Relaxed structures: ZrTiNbN3

One point defect at a time was put into ZrTiNbN3: N vacancy (site 1 of 3); Zr vacancy. The perfect cell has 30 atoms. Its lattice was held, and the atoms relaxed.

A neutral N vacancy (site 1 of 3) in ZrTiNbN3 (Imm2), 30-atom cell, relaxed in PBE (VASP):
29
Lattice="4.6818 2.2163 -4.7173 4.6818 2.2163 4.7173 6.2424 -4.4326 0" pbc="T T T"
N 6.219 0.001 -3.216
N 9.387 -0.001 -3.216
Zr 9.339 -2.211 -3.099
Zr 6.268 2.211 -3.099
Nb 7.803 0 -1.581
N 7.801 -2.214 -1.486
Nb 4.648 -0.007 -1.533
Nb 10.958 0.007 -1.533
N 4.682 2.216 -1.496
N 7.805 2.214 -1.486
Ti 9.376 -2.273 -0.056
Ti 6.23 2.273 -0.056
Ti 6.235 -2.139 -0.03
N 3.111 -0.021 0.016
N 6.24 0.018 -0.021
N 9.366 -0.018 -0.021
N 12.495 0.021 0.016
Ti 9.371 2.139 -0.03
N 7.792 -2.221 1.496
N 4.682 2.216 1.504
N 7.814 2.221 1.496
Zr 4.68 0.004 1.601
Zr 7.803 0 1.59
Zr 10.926 -0.004 1.601
Nb 9.324 -2.218 3.123
Nb 6.282 2.218 3.123
N 6.231 0.007 3.227
N 9.375 -0.007 3.227
Ti 7.803 0 4.658

A neutral Zr vacancy in ZrTiNbN3 (Imm2), 30-atom cell, relaxed in PBE (VASP):
29
Lattice="4.6818 2.2163 -4.7173 4.6818 2.2163 4.7173 6.2424 -4.4326 0" pbc="T T T"
N 10.912 -2.2 -4.695
N 6.195 -0.025 -3.215
N 9.364 -0.027 -3.182
Zr 9.27 -2.216 -3.149
Zr 6.242 2.277 -3.134
Nb 4.788 -0.063 -1.585
Nb 7.673 -0.06 -1.612
N 7.833 -2.218 -1.474
N 4.666 2.199 -1.509
N 7.803 2.216 -1.494
Nb 10.924 0 -1.426
Ti 6.242 -2.216 -0.173
N 3.121 0 -0.058
N 9.338 -0.003 -0.073
N 12.51 0.003 -0.073
N 6.255 -0.016 0.022
Ti 9.397 2.148 -0.013
Ti 6.209 2.284 -0.013
Ti 9.5 -2.135 0.059
Ti 12.348 2.135 0.059
N 7.803 -2.189 1.536
N 10.972 -2.191 1.502
Zr 4.682 -0.06 1.583
Zr 7.897 0 1.568
N 7.803 2.216 1.551
Nb 9.494 -2.157 3.105
Nb 6.137 2.28 3.133
N 6.258 0.018 3.209
N 9.333 0.002 3.244
